Crystal record: Co3Cu5 (P4mm)

Co3Cu5 was modelled from Ni3Cu5 (P4mm; itself made from Cu by substitution) by replacing Ni by Co.

We optimised the atoms and lattice with plane-wave PBEsol in GPAW, keeping the symmetry. We then ran MS-PBEl (VASP) on the result. For comparison we relaxed it with the machine-learned potential SevenNet-l3i5 and r2SCAN (VASP).

Computing times, on virtual CPUs of a shared Intel Xeon server
Method | k-points | One run
PBEsol (GPAW) | 11×11×5 | 1.8 min on 8 CPUs
r2SCAN (VASP) | 11×11×5 | not given
MS-PBEl (VASP) | 11×11×5 | not given
SevenNet-l3i5 | n/a | under 1 s on 1 CPU
One run is the wall time to compute the 8-atom cell from scratch, at fixed geometry with those k-points, plus any analysis of its bands, orbitals and charges, which differs between methods.

MS-PBEl is a meta-GGA “made simple”, meant for molecules on metals. The density of states is a broadened average over interpolated bands, and can be 20% or more from the value at the Fermi level itself. The spins were started parallel, and another order may lie lower.

The crystal is tetragonal (P4mm). Its primitive cell in JSON:
{"lattice_angstrom": [[2.5074, 0.0, 2.5074], [2.5074, 0.0, -2.5074], [0.0, 7.0548, 0.0]], "species": ["Co", "Co", "Co", "Cu", "Cu", "Cu", "Cu", "Cu"], "fractional": [[0.0, 0.5, 0.0077], [0.0, 0.0, 0.2336], [0.5, 0.0, 0.0077], [0.0, 0.0, 0.7523], [0.5, 0.0, 0.4975], [0.0, 0.5, 0.4975], [0.5, 0.5, 0.2495], [0.5, 0.5, 0.7543]]}

Property | PBEsol | SevenNet-l3i5 | r2SCAN | MS-PBEl
Formation energy (eV/atom) | 0.107 | 0.072 | 0.085 | n/a
Spin moment per atom (μB) | 0.60 | n/a | 0.69 | 0.67
Volume per atom (Å³) | 11.09 | 11.53 | 11.33 | n/a
Bulk modulus (GPa) | n/a | 187 | n/a | n/a
Density of states at E_F (states/eV per atom) | 0.75 | n/a | 0.50 | 0.49

It has no band gap in PBEsol, and the states at the Fermi level are mainly Co d.

At 0 K, SevenNet-l3i5 finds no imaginary vibration in a supercell of 32 atoms. In PBEsol it is unstable against its elements.